Relaxed structures: TiNbN2

A uniaxial stress strained TiNbN2 along [100]. Positive strain is tensile. Indices refer to the conventional cell of the ordered crystal (C2/m). On the cubic axes of the simpler crystal in which Ti and Nb aren't told apart, [100] is of the type <211>. The atoms and the rest of the lattice relaxed, so that the only stress is the imposed one.

TiNbN2 (C2/m), relaxed in LDA:
{"group": "C2/m", "cell": {"a": 15.649, "b": 3.011, "c": 5.248, "beta": 109.26}, "sites": [["N", "4i", 0.083, 0.5, 0.246], ["N", "4i", 0.084, 0, 0.7532], ["N", "4i", 0.2473, 0.5, 0.7279], ["Nb", "2d", 0, 0.5, 0.5], ["Nb", "4i", 0.1702, 0.5, 0.0044], ["Ti", "2a", 0, 0, 0], ["Ti", "4i", 0.1646, 0, 0.4944]]}

TiNbN2 (C2/m), -1.6% uniaxial strain along [100], relaxed in LDA:
{"group": "C2/m", "cell": {"a": 15.397, "b": 3.021, "c": 5.28, "beta": 109.17}, "sites": [["N", "4i", 0.0828, 0.5, 0.2455], ["N", "4i", 0.0842, 0, 0.7533], ["N", "4i", 0.2471, 0.5, 0.7268], ["Nb", "2d", 0, 0.5, 0.5], ["Nb", "4i", 0.1704, 0.5, 0.005], ["Ti", "2a", 0, 0, 0], ["Ti", "4i", 0.1643, 0, 0.4931]]}

TiNbN2 (C2/m), -0.8% uniaxial strain along [100], relaxed in LDA:
{"group": "C2/m", "cell": {"a": 15.523, "b": 3.016, "c": 5.264, "beta": 109.21}, "sites": [["N", "4i", 0.0829, 0.5, 0.2458], ["N", "4i", 0.0841, 0, 0.7532], ["N", "4i", 0.2472, 0.5, 0.7274], ["Nb", "2d", 0, 0.5, 0.5], ["Nb", "4i", 0.1702, 0.5, 0.0047], ["Ti", "2a", 0, 0, 0], ["Ti", "4i", 0.1645, 0, 0.4937]]}

TiNbN2 (C2/m), +0.8% uniaxial strain along [100], relaxed in LDA:
{"group": "C2/m", "cell": {"a": 15.773, "b": 3.006, "c": 5.234, "beta": 109.32}, "sites": [["N", "4i", 0.0831, 0.5, 0.2461], ["N", "4i", 0.084, 0, 0.7532], ["N", "4i", 0.2474, 0.5, 0.7282], ["Nb", "2d", 0, 0.5, 0.5], ["Nb", "4i", 0.1702, 0.5, 0.0041], ["Ti", "2a", 0, 0, 0], ["Ti", "4i", 0.1648, 0, 0.4952]]}

TiNbN2 (C2/m), +1.6% uniaxial strain along [100], relaxed in LDA:
{"group": "C2/m", "cell": {"a": 15.86, "b": 3.002, "c": 5.221, "beta": 108.99}, "sites": [["N", "4i", 0.0832, 0.5, 0.9202], ["N", "4i", 0.084, 0, 0.4147], ["N", "4i", 0.2475, 0.5, 0.7665], ["Nb", "2d", 0, 0.5, 0.5], ["Nb", "4i", 0.1702, 0.5, 0.3366], ["Ti", "2a", 0, 0, 0], ["Ti", "4i", 0.1649, 0, 0.8339]]}

TiNbN2 (C2/m), +1.6% uniaxial strain along [100], other dimensions held, relaxed in LDA:
{"group": "C2/m", "cell": {"a": 15.859, "b": 3.011, "c": 5.258, "beta": 109.13}, "sites": [["N", "4i", 0.0832, 0.5, 0.9201], ["N", "4i", 0.0839, 0, 0.4147], ["N", "4i", 0.2476, 0.5, 0.7663], ["Nb", "2d", 0, 0.5, 0.5], ["Nb", "4i", 0.1702, 0.5, 0.3368], ["Ti", "2a", 0, 0, 0], ["Ti", "4i", 0.1649, 0, 0.834]]}
